Relaxed structures: Zr2N2O

The crystal structure of Zr2N2O was changed from Pm to C2/m or Pnma. The composition was held, and the atoms and the lattice relaxed within each structure's symmetry.

Zr2N2O (Pm), relaxed in PBEsol (VASP):
{"group": "Pm", "cell": {"a": 8.38, "b": 3.113, "c": 8.475, "beta": 90.46}, "sites": [["N", "1a", 0.0575, 0, 0.1253], ["N", "1a", 0.1299, 0, 0.4486], ["N", "1a", 0.3723, 0, 0.959], ["N", "1a", 0.4388, 0, 0.6257], ["N", "1a", 0.6935, 0, 0.771], ["N", "1b", 0.5543, 0.5, 0.3778], ["N", "1b", 0.8688, 0.5, 0.5429], ["N", "1b", 0.9447, 0.5, 0.8765], ["O", "1a", 0.7968, 0, 0.2627], ["O", "1b", 0.191, 0.5, 0.7286], ["O", "1b", 0.3162, 0.5, 0.2253], ["O", "1b", 0.6341, 0.5, 0.0495], ["Zr", "1a", 0.5012, 0, 0.1907], ["Zr", "1a", 0.6774, 0, 0.5139], ["Zr", "1a", 0.826, 0, 0.9999], ["Zr", "1a", 0.9983, 0, 0.6813], ["Zr", "1b", 0.1838, 0.5, 0.9958], ["Zr", "1b", 0.3181, 0.5, 0.4954], ["Zr", "1b", 0.5032, 0.5, 0.8129], ["Zr", "1b", 0.994, 0.5, 0.3171]]}

Zr2N2O (C2/m), relaxed in PBEsol (VASP):
{"group": "C2/m", "cell": {"a": 13.563, "b": 3.281, "c": 8.197, "beta": 100.32}, "sites": [["N", "4i", 0.0343, 0.5, 0.656], ["N", "4i", 0.1267, 0, 0.2871], ["N", "4i", 0.1724, 0, 0.9662], ["O", "2b", 0, 0.5, 0], ["O", "4i", 0.2098, 0, 0.6195], ["Zr", "4i", 0.0314, 0, 0.8076], ["Zr", "4i", 0.1297, 0.5, 0.4744], ["Zr", "4i", 0.1944, 0.5, 0.1315]]}

Zr2N2O (Pnma), relaxed in PBEsol (VASP):
{"group": "Pnma", "cell": {"a": 8.473, "b": 3.108, "c": 8.405}, "sites": [["N", "4c", 0.0474, 0.75, 0.8668], ["N", "4c", 0.1249, 0.25, 0.4443], ["O", "4c", 0.2269, 0.75, 0.1913], ["Zr", "4c", 0.0052, 0.25, 0.6788], ["Zr", "4c", 0.1819, 0.25, 0.0013]]}
